Relaxed structures: WB2

In WB2, one B atom in 32 (site 2 of 3) was replaced by C, P or Cl. All runs used one cell of 48 atoms, in which the atoms and the lattice relaxed.

WB2 (P63/mmc), relaxed in PBE (VASP):
{"group": "P6_3/mmc", "cell": {"a": 3.019, "c": 14.064}, "sites": [["B", "2b", 0, 0, 0.25], ["B", "2d", "1/3", "2/3", 0.75], ["B", "4f", "1/3", "2/3", 0.5229], ["W", "4f", "1/3", "2/3", 0.1351]]}

C substituting for B (site 2 of 3) in WB2 (P63/mmc), 1 in 32, relaxed in PBE (VASP):
{"group": "P-6m2", "cell": {"a": 6.016, "c": 14.131}, "sites": [["B", "1b", 0, 0, 0.5], ["B", "1c", "1/3", "2/3", 0], ["B", "1f", "2/3", "1/3", 0.5], ["B", "2h", "1/3", "2/3", 0.2279], ["B", "2i", "2/3", "1/3", 0.273], ["B", "3j", 0.0001, 0.5001, 0], ["B", "3j", 0.3242, 0.1621, 0], ["B", "3k", 0.1667, 0.3333, 0.5], ["B", "3k", 0.5, 0.0001, 0.5], ["B", "6n", 0.1668, 0.3336, 0.2732], ["B", "6n", 0.3334, 0.1667, 0.2279], ["C", "1a", 0, 0, 0], ["W", "2h", "1/3", "2/3", 0.3852], ["W", "2i", "2/3", "1/3", 0.1148], ["W", "6n", 0.1688, 0.3377, 0.1168], ["W", "6n", 0.3346, 0.1673, 0.3849]]}

P substituting for B (site 2 of 3) in WB2 (P63/mmc), 1 in 32, relaxed in PBE (VASP):
{"group": "P-6m2", "cell": {"a": 6.07, "c": 14.17}, "sites": [["B", "1b", 0, 0, 0.5], ["B", "1c", "1/3", "2/3", 0], ["B", "1f", "2/3", "1/3", 0.5], ["B", "2h", "1/3", "2/3", 0.2308], ["B", "2i", "2/3", "1/3", 0.2746], ["B", "3j", 0.0026, 0.5013, 0], ["B", "3j", 0.3546, 0.1773, 0], ["B", "3k", 0.1666, 0.3332, 0.5], ["B", "3k", 0.5002, 0.0004, 0.5], ["B", "6n", 0.1661, 0.3322, 0.2755], ["B", "6n", 0.3337, 0.1669, 0.2295], ["P", "1a", 0, 0, 0], ["W", "2h", "1/3", "2/3", 0.3864], ["W", "2i", "2/3", "1/3", 0.1176], ["W", "6n", 0.1716, 0.3433, 0.1193], ["W", "6n", 0.3332, 0.1666, 0.3861]]}

Cl substituting for B (site 2 of 3) in WB2 (P63/mmc), 1 in 32, relaxed in PBE (VASP):
{"group": "P3m1", "cell": {"a": 6.066, "c": 14.551}, "sites": [["B", "1a", 0, 0, 0.7501], ["B", "1b", "1/3", "2/3", 0.016], ["B", "1b", "1/3", "2/3", 0.2412], ["B", "1b", "1/3", "2/3", 0.498], ["B", "1c", "2/3", "1/3", 0.5256], ["B", "1c", "2/3", "1/3", 0.7521], ["B", "1c", "2/3", "1/3", 0.9682], ["B", "3d", 0.1639, 0.3278, 0.5313], ["B", "3d", 0.1662, 0.3324, 0.9723], ["B", "3d", 0.1663, 0.3326, 0.7514], ["B", "3d", 0.3314, 0.1657, 0.0138], ["B", "3d", 0.3356, 0.1678, 0.4844], ["B", "3d", 0.3563, 0.1781, 0.2214], ["B", "3d", 0.5001, 0.0001, 0.2442], ["B", "3d", 0.5004, 0.0008, 0.7521], ["Cl", "1a", 0, 0, 0.3113], ["W", "1b", "1/3", "2/3", 0.6455], ["W", "1b", "1/3", "2/3", 0.8623], ["W", "1c", "2/3", "1/3", 0.1164], ["W", "1c", "2/3", "1/3", 0.3616], ["W", "3d", 0.1691, 0.3382, 0.1245], ["W", "3d", 0.1916, 0.3832, 0.3858], ["W", "3d", 0.3322, 0.1661, 0.8607], ["W", "3d", 0.3399, 0.1699, 0.6391]]}
